Relaxed structures: Sc3InN4

The amount of O in Sc3InN4 was varied, by putting it in place of one N atom (next to 3 In and 3 Sc) in cells of 32 and 8 atoms. In each cell the atoms and the lattice relaxed.

O substituting for N (next to 3 In and 3 Sc) in Sc3InN4 (R-3m), 6.25% O, relaxed in PBEsol (VASP):
{"group": "R3m", "cell": {"a": 6.4, "c": 31.183}, "sites": [["In", "3a", 0, 0, 0.5001], ["In", "9b", 0.1701, 0.3402, 0.8319], ["N", "3a", 0, 0, 0.1217], ["N", "3a", 0, 0, 0.3749], ["N", "3a", 0, 0, 0.6246], ["N", "9b", 0.0006, 0.5003, 0.3749], ["N", "9b", 0.0007, 0.5003, 0.8769], ["N", "9b", 0.0012, 0.5006, 0.6249], ["N", "9b", 0.1678, 0.3356, 0.4572], ["O", "3a", 0, 0, 0.8791], ["Sc", "3a", 0, 0, 0.2513], ["Sc", "3a", 0, 0, 0.7488], ["Sc", "3a", 0, 0, 0.9999], ["Sc", "9b", 0.0002, 0.5001, 0.7485], ["Sc", "9b", 0.0006, 0.5003, 0.0003], ["Sc", "9b", 0.004, 0.502, 0.252]]}

O substituting for N (next to 3 In and 3 Sc) in Sc3InN4 (R-3m), 25% O, relaxed in PBEsol (VASP):
8
Lattice="3.1994 0 0 -1.5997 -2.7708 0 0 1.8472 -10.4617" pbc="T T T"
O 1.6 0.924 -9.081
Sc 0 0 -7.688
N 1.6 -0.924 -6.568
Sc 0 -1.847 -5.217
N 0 0 -3.906
Sc 1.6 -0.924 -2.741
N 0 -1.847 -1.295
In 0 0 -0.119
